Computed properties of Ca2Cu2ZnO2S2 (I4/mmm)

This crystal was built from Sr2Cu2ZnO2S2 (I4/mmm) by replacing Sr by Ca.

How was it computed?
VASP relaxed the cell in HSE06, with PBE PAW potentials (O, S, Ca_sv, Cu, Zn), a 520 eV cutoff, Gaussian smearing of 0.02 eV, 25% exact exchange screened at 0.2 1/Å, and energies, forces and stresses corrected to twice the k-points along each axis by r2SCAN's change. A copy was also relaxed with r2SCAN (VASP) and LDA+U (VASP; U = 5.2 eV on Cu d, U = 7.5 eV on Zn d).

Computing times, on virtual CPUs of a shared AMD EPYC server
Method | k-points | One run
HSE06 (VASP) | 4×4×4 | 14 min on 16 CPUs
r2SCAN (VASP) | 7×7×7 | 3.6 min on 4 CPUs
LDA+U (VASP) | 7×7×7 | 3 min on 1 CPU
HLE17 (VASP) | 7×7×7 | 9.3 min on 2 CPUs
mBJ (VASP) | 7×7×7 | 39 min on 1 CPU
r2SCAN0 (VASP) | 4×4×4 | 6.7 min on 16 CPUs
One run is the wall time to compute the 9-atom cell from scratch, at fixed geometry with those k-points, plus any analysis of its bands, orbitals and charges, which differs between methods. Semilocal runs correct the energies, forces and stresses of HSE06 (VASP) for a coarse k-mesh, and a single run's time leaves them out.

The formation energy's elemental references include the S8 molecule. The HSE06 k-mesh is coarse, which can put its gap about 0.05 eV off.

Where are the atoms?
The crystal is tetragonal, I4/mmm (No. 139), with a = 3.934 Å, c = 17.177 Å. Its sites are O 4c (0, 1/2, 0); S 4e (0, 0, 0.1680); Cu 4d (0, 1/2, 1/4); Zn 2a (0, 0, 0); Ca 4e (0, 0, 0.4127).

What is known of its stability?
At 0 K, PBEsol in the program VASP finds no imaginary vibration at the zone centre, though the machine-learned potential MACE-MPA-0 finds it unstable, with imaginary vibration at the zone centre (down to 44i cm⁻¹).

What does the calculation predict?
Property | HSE06 | r2SCAN | LDA+U
Band gap (eV) | 2.18 | 1.17 | 2.03
Formation energy (eV/atom) | −1.574 | −1.657 | n/a
Volume per atom (Å³) | 14.77 | 14.57 | 13.20
Harmonic-mean electron mass (m_e) | n/a | 0.257 | n/a

In HSE06 the gap is indirect; the valence edge is mainly O p and Zn d. r2SCAN0 typically makes a semiconductor's gap 0.7 eV too wide. The hybrid r2SCAN0 in the program VASP disagrees on the band gap, giving 3.28 eV. mBJ in the program VASP disagrees on the harmonic-mean electron mass, giving 0.359 m_e.